Relaxed structures: CaLaSe2

One point defect at a time was put into CaLaSe2: Ca vacancy; La-on-Ca antisite; Se vacancy. The perfect cell has 32 atoms. Its lattice was held, and the atoms relaxed.

A neutral Ca vacancy in CaLaSe2 (I41/amd), 32-atom cell, relaxed in r2SCAN:
{"group": "I-42m", "cell": {"a": 8.529, "c": 24.07}, "sites": [["Ca", "2b", 0, 0, 0.5], ["Ca", "4d", 0, 0.5, 0.25], ["Ca", "8i", 0.2479, 0.2479, 0.8767], ["La", "4c", 0, 0.5, 0], ["La", "4e", 0, 0, 0.2505], ["La", "8i", 0.2479, 0.2479, 0.1232], ["Se", "4e", 0, 0, 0.1249], ["Se", "4e", 0, 0, 0.377], ["Se", "8h", 0, 0.5, 0.1276], ["Se", "8i", 0.2449, 0.2449, 0.4978], ["Se", "8i", 0.2499, 0.2499, 0.2524]]}

A neutral Ca vacancy in CaLaSe2 (I41/amd), 32-atom cell, relaxed in PBEsol:
{"group": "I-42m", "cell": {"a": 8.419, "c": 23.746}, "sites": [["Ca", "2b", 0, 0, 0.5], ["Ca", "4d", 0, 0.5, 0.25], ["Ca", "8i", 0.2483, 0.2483, 0.8764], ["La", "4c", 0, 0.5, 0], ["La", "4e", 0, 0, 0.2503], ["La", "8i", 0.2481, 0.2481, 0.1236], ["Se", "4e", 0, 0, 0.1241], ["Se", "4e", 0, 0, 0.3769], ["Se", "8h", 0, 0.5, 0.1274], ["Se", "8i", 0.2463, 0.2463, 0.4981], ["Se", "8i", 0.2499, 0.2499, 0.2522]]}

A neutral La-on-Ca antisite in CaLaSe2 (I41/amd), 32-atom cell, relaxed in r2SCAN:
{"group": "I-42m", "cell": {"a": 8.529, "c": 24.07}, "sites": [["Ca", "2b", 0, 0, 0.5], ["Ca", "4d", 0, 0.5, 0.25], ["Ca", "8i", 0.2498, 0.2498, 0.8749], ["La", "2a", 0, 0, 0], ["La", "4c", 0, 0.5, 0], ["La", "4e", 0, 0, 0.2502], ["La", "8i", 0.2481, 0.2481, 0.1241], ["Se", "4e", 0, 0, 0.1251], ["Se", "4e", 0, 0, 0.3774], ["Se", "8h", 0, 0.5, 0.1281], ["Se", "8i", 0.2447, 0.2447, 0.4963], ["Se", "8i", 0.2499, 0.2499, 0.7526]]}

A neutral La-on-Ca antisite in CaLaSe2 (I41/amd), 32-atom cell, relaxed in PBEsol:
{"group": "I-42m", "cell": {"a": 8.419, "c": 23.746}, "sites": [["Ca", "2b", 0, 0, 0.5], ["Ca", "4d", 0, 0.5, 0.25], ["Ca", "8i", 0.2496, 0.2496, 0.8748], ["La", "2a", 0, 0, 0], ["La", "4c", 0, 0.5, 0], ["La", "4e", 0, 0, 0.2504], ["La", "8i", 0.2486, 0.2486, 0.1243], ["Se", "4e", 0, 0, 0.1252], ["Se", "4e", 0, 0, 0.3774], ["Se", "8h", 0, 0.5, 0.1279], ["Se", "8i", 0.2451, 0.2451, 0.4966], ["Se", "8i", 0.2499, 0.2499, 0.7524]]}

A neutral Se vacancy in CaLaSe2 (I41/amd), 32-atom cell, relaxed in r2SCAN:
31
Lattice="6.0309 -6.0309 0 -6.0309 -6.0309 0 6.0309 0 -12.0348" pbc="T T T"
La 0 -6.031 -12.03
Se 3.023 -6.031 -11.972
Se 9.039 -6.031 -11.972
Se 3.015 -9.046 -9.096
Se 3.015 -3.015 -9.096
La 6.031 -9.041 -9.031
Ca 3.014 -6.031 -9.025
Se 6.031 -6.031 -8.986
Ca 9.048 -6.031 -9.025
La 6.031 -3.021 -9.031
Se 0 -6.031 -8.929
Se 3.009 -6.031 -6.082
Se 9.053 -6.031 -6.082
Se 0 -9.047 -5.95
La 3.015 -9.046 -6.003
Ca 0 -6.031 -5.977
Ca 6.031 -6.031 -6.019
Se 0 -3.015 -5.95
La 3.015 -3.015 -6.003
Se 6.031 -6.031 -3.068
Ca 0 -9.071 -3.004
La -2.997 -6.031 -3.02
La 2.997 -6.031 -3.02
Ca 0 -2.99 -3.004
Se 3.015 -9.046 -2.943
Se 3.015 -3.015 -2.943
Se 0 -9.05 -0.063
Se 0 -3.012 -0.063
Ca 3.015 -9.046 -0.016
La 0 -6.031 -0.03
Ca 3.015 -3.015 -0.016

A neutral Se vacancy in CaLaSe2 (I41/amd), 32-atom cell, relaxed in PBEsol:
31
Lattice="5.9532 -5.9532 0 -5.9532 -5.9532 0 5.9532 0 -11.8732" pbc="T T T"
La 0 -5.953 -11.864
Se 2.984 -5.953 -11.817
Se 8.923 -5.953 -11.817
Se 2.977 -8.93 -8.968
Se 2.977 -2.977 -8.968
La 5.953 -8.927 -8.908
Ca 2.975 -5.953 -8.905
Se 5.953 -5.953 -8.875
Ca 8.931 -5.953 -8.905
La 5.953 -2.98 -8.908
Se 0 -5.953 -8.809
Se 2.972 -5.953 -5.994
Se 8.935 -5.953 -5.994
Se 0 -8.929 -5.875
La 2.977 -8.93 -5.926
Ca 0 -5.953 -5.896
Ca 5.953 -5.953 -5.942
Se 0 -2.977 -5.875
La 2.977 -2.977 -5.926
Ca 0 -8.956 -2.967
La -2.97 -5.953 -2.978
La 2.97 -5.953 -2.978
Se 5.953 -5.953 -3.021
Ca 0 -2.951 -2.967
Se 2.977 -8.93 -2.908
Se 2.977 -2.977 -2.908
Se 0 -8.93 -0.06
Se 0 -2.976 -0.06
Ca 2.977 -8.93 -0.013
La 0 -5.953 -0.018
Ca 2.977 -2.977 -0.013
